Relaxed structures: GeTiTe3

One point defect at a time was put into a sheet of GeTiTe3: Ti vacancy; Te-on-Ti antisite; Te vacancy. The perfect cell has 30 atoms. Its lattice was held, and the atoms relaxed.

A sheet of GeTiTe3, relaxed in r2SCAN:
30
Lattice="10.4418 6.0285 0 -10.4418 6.0285 0 0 0 16.6332" pbc="T T F"
Te 1.27 1.82 6.532
Te -2.54 4.019 6.532
Te 4.422 4.019 6.532
Te -5.691 6.218 6.532
Te 1.27 6.218 6.532
Te 8.231 6.218 6.532
Te -2.211 7.848 6.532
Te 4.75 7.848 6.532
Te 0.941 10.048 6.532
Ge -6.961 4.019 7.113
Ge 0 4.019 7.113
Ge 6.961 4.019 7.113
Ti 0 0 8.317
Ti -3.481 2.01 8.317
Ti 3.481 2.01 8.317
Ti -3.481 6.029 8.317
Ti 3.481 6.029 8.317
Ti 0 8.038 8.317
Ge -6.961 4.019 9.521
Ge 0 4.019 9.521
Ge 6.961 4.019 9.521
Te -1.27 1.82 10.101
Te -4.422 4.019 10.101
Te 2.54 4.019 10.101
Te -8.231 6.218 10.101
Te -1.27 6.218 10.101
Te 5.691 6.218 10.101
Te -4.75 7.848 10.101
Te 2.211 7.848 10.101
Te -0.941 10.048 10.101

A sheet of GeTiTe3, relaxed in PBEsol:
30
Lattice="10.1791 5.8769 0 -10.1791 5.8769 0 0 0 16.6332" pbc="T T F"
Te 1.263 1.731 6.506
Te -2.525 3.918 6.506
Te 4.261 3.918 6.506
Te -5.523 6.105 6.506
Te 1.263 6.105 6.506
Te 8.049 6.105 6.506
Te -2.13 7.608 6.506
Te 4.656 7.608 6.506
Te 0.868 9.795 6.506
Ge -6.786 3.918 7.111
Ge 0 3.918 7.111
Ge 6.786 3.918 7.111
Ti 0 0 8.317
Ti -3.393 1.959 8.317
Ti 3.393 1.959 8.317
Ti -3.393 5.877 8.317
Ti 3.393 5.877 8.317
Ti 0 7.836 8.317
Ge -6.786 3.918 9.522
Ge 0 3.918 9.522
Ge 6.786 3.918 9.522
Te -1.263 1.731 10.127
Te -4.261 3.918 10.127
Te 2.525 3.918 10.127
Te -8.049 6.105 10.127
Te -1.263 6.105 10.127
Te 5.523 6.105 10.127
Te -4.656 7.608 10.127
Te 2.13 7.608 10.127
Te -0.868 9.795 10.127

A neutral Ti vacancy in a sheet of GeTiTe3, 30-atom cell, spin-polarized, relaxed in r2SCAN:
29
Lattice="10.4418 6.0285 0 -10.4418 6.0285 0 0 0 16.6332" pbc="T T F"
Te 1.13 1.69 6.387
Te 4.379 4.205 6.387
Te -5.509 6.162 6.387
Te 1.244 6.162 6.546
Te -2.247 7.899 6.546
Te 1.003 10.054 6.546
Te -2.479 4.033 6.589
Te 8.213 6.159 6.589
Te 4.708 7.894 6.589
Ge 0.068 3.892 7.123
Ge 6.817 4.023 7.123
Ge -6.885 4.142 7.123
Ti 0.068 0.039 8.317
Ti -3.481 2.01 8.289
Ti 3.481 5.95 8.317
Ti -3.549 6.068 8.317
Ti 0 8.038 8.344
Ge 0.144 4.023 9.51
Ge -7.037 4.142 9.51
Ge -3.549 9.92 9.51
Te -1.252 6.159 10.044
Te 2.253 7.894 10.044
Te -1.002 10.062 10.044
Te -1.233 1.87 10.088
Te -4.483 4.025 10.088
Te 5.717 6.162 10.088
Te 2.582 4.205 10.246
Te -8.413 6.162 10.246
Te -4.611 7.719 10.246

A neutral Ti vacancy in a sheet of GeTiTe3, 30-atom cell, spin-polarized, relaxed in PBEsol:
29
Lattice="10.1791 5.8769 0 -10.1791 5.8769 0 0 0 16.6332" pbc="T T F"
Te 1.168 1.533 6.352
Te 4.137 4.099 6.352
Te -5.304 6.122 6.352
Te 1.225 6.067 6.513
Te -2.144 7.66 6.513
Te 0.919 9.781 6.513
Te -2.409 3.905 6.594
Te 7.979 6.01 6.594
Te 4.608 7.715 6.594
Ge 0.148 3.752 7.116
Ge 6.568 3.873 7.116
Ge -6.716 4.129 7.116
Ti 0.028 0.016 8.317
Ti -3.393 1.959 8.3
Ti 3.393 5.844 8.317
Ti -3.421 5.893 8.317
Ti 0 7.836 8.333
Ge 0.218 3.873 9.517
Ge -6.856 4.129 9.517
Ge -3.541 9.629 9.517
Te -1.193 6.01 10.04
Te 2.178 7.715 10.04
Te -0.984 9.782 10.04
Te -1.249 1.783 10.12
Te -4.312 3.904 10.12
Te 5.561 6.067 10.12
Te 2.649 4.099 10.281
Te -8.268 6.122 10.281
Te -4.561 7.41 10.281

A neutral Te-on-Ti antisite in a sheet of GeTiTe3, 30-atom cell, spin-polarized, relaxed in r2SCAN:
30
Lattice="10.4418 6.0285 0 -10.4418 6.0285 0 0 0 16.6332" pbc="T T F"
Te 1.112 1.74 6.453
Te -2.453 3.985 6.491
Te 4.432 4.196 6.453
Te -5.543 6.121 6.453
Te 1.265 6.192 6.489
Te 8.158 6.16 6.491
Te -2.231 7.866 6.489
Te 4.736 7.94 6.491
Te 0.966 10.056 6.489
Ge 0.047 4.001 7.121
Ge -6.969 4.069 7.121
Ge -3.52 10.016 7.121
Ti -3.481 2.01 8.335
Te 3.481 2.01 8.317
Ti -3.331 5.942 8.317
Ti 10.292 5.942 8.317
Ti 3.481 6.202 8.317
Ti 0 8.038 8.298
Ge 0.039 3.987 9.512
Ge 6.914 4.001 9.512
Ge -6.953 4.069 9.512
Te -1.25 1.837 10.144
Te -4.447 4.028 10.144
Te -1.197 6.16 10.142
Te 5.696 6.192 10.144
Te 2.225 7.94 10.142
Te -1.028 10.014 10.142
Te 2.53 4.196 10.18
Te -8.379 6.121 10.18
Te -4.592 7.769 10.18

A neutral Te-on-Ti antisite in a sheet of GeTiTe3, 30-atom cell, spin-polarized, relaxed in PBEsol:
30
Lattice="10.1791 5.8769 0 -10.1791 5.8769 0 0 0 16.6332" pbc="T T F"
Te -2.43 3.853 6.422
Te 7.945 6.055 6.422
Te 4.664 7.722 6.422
Te 1.068 1.567 6.5
Te 4.216 4.168 6.5
Te -5.285 6.018 6.5
Te 1.248 6.15 6.504
Te -2.084 7.598 6.504
Te 0.836 9.759 6.504
Ge 0.072 3.907 7.11
Ge -6.812 3.986 7.11
Ge -3.439 9.738 7.11
Ti -3.393 1.959 8.292
Te 3.393 1.959 8.317
Ti -3.15 5.737 8.317
Ti 9.936 5.737 8.317
Ti 3.393 6.157 8.317
Ti 0 7.836 8.341
Ge 0.046 3.861 9.524
Ge 6.714 3.907 9.524
Ge -6.76 3.986 9.524
Te -1.309 1.721 10.13
Te -4.229 3.882 10.13
Te 2.57 4.168 10.134
Te -8.288 6.018 10.134
Te 5.538 6.15 10.13
Te -4.461 7.444 10.134
Te -1.159 6.055 10.211
Te 2.122 7.722 10.211
Te -0.963 9.73 10.211

A neutral Te vacancy in a sheet of GeTiTe3, 30-atom cell, spin-polarized, relaxed in r2SCAN:
29
Lattice="10.4418 6.0285 0 -10.4418 6.0285 0 0 0 16.6332" pbc="T T F"
Te 1.121 1.844 6.343
Te -2.444 3.902 6.343
Te 4.486 4.054 6.537
Te 1.308 6.284 6.529
Te -2.213 7.921 6.537
Te 4.782 7.928 6.451
Te 0.994 10.115 6.451
Te -5.661 6.271 6.629
Te 8.134 6.051 6.694
Ge -6.938 4.059 7.098
Ge 0.043 4.093 7.059
Ge -3.546 9.934 7.611
Ti 3.186 2.056 8.088
Ti -3.293 5.797 8.088
Ti 3.572 6.074 8.324
Ti 6.932 8.044 8.307
Ti -0.006 8.14 8.324
Ti 0.02 12.034 8.307
Ge -6.946 4.045 9.485
Ge 0.011 4.039 9.457
Ge -3.702 9.665 10.045
Te -1.238 1.875 10.081
Te 2.54 4.041 10.064
Te -4.419 4.121 10.08
Te -1.251 6.23 10.064
Te 5.792 6.171 10.073
Te -8.144 6.271 10.08
Te 2.241 7.901 10.123
Te -1.032 10.111 10.073

A neutral Te vacancy in a sheet of GeTiTe3, 30-atom cell, spin-polarized, relaxed in PBEsol:
29
Lattice="10.1791 5.8769 0 -10.1791 5.8769 0 0 0 16.6332" pbc="T T F"
Te 1.12 1.748 6.376
Te -2.439 3.803 6.376
Te 4.286 3.965 6.422
Te -2.102 7.653 6.422
Te 1.308 6.184 6.542
Te 4.683 7.68 6.46
Te 0.917 9.854 6.46
Te 7.982 5.99 6.625
Te -5.464 6.208 6.758
Ge -6.759 3.965 7.182
Ge 0.054 4.011 7.162
Ge -3.463 9.674 7.455
Ti 3.103 2.116 8.128
Ti -3.112 5.704 8.128
Ti -3.396 1.96 8.315
Ti -10.176 5.875 8.315
Ti 3.542 5.881 8.288
Ti -0.071 7.967 8.288
Ge -6.784 3.922 9.583
Ge 0.006 3.929 9.59
Ge -3.706 9.252 9.873
Te 5.644 5.972 10.043
Te -1.043 9.833 10.043
Te -1.265 1.727 10.125
Te -4.216 4.007 10.053
Te 2.603 3.957 10.11
Te -7.993 6.188 10.053
Te -1.267 6.192 10.11
Te 2.122 7.593 10.061
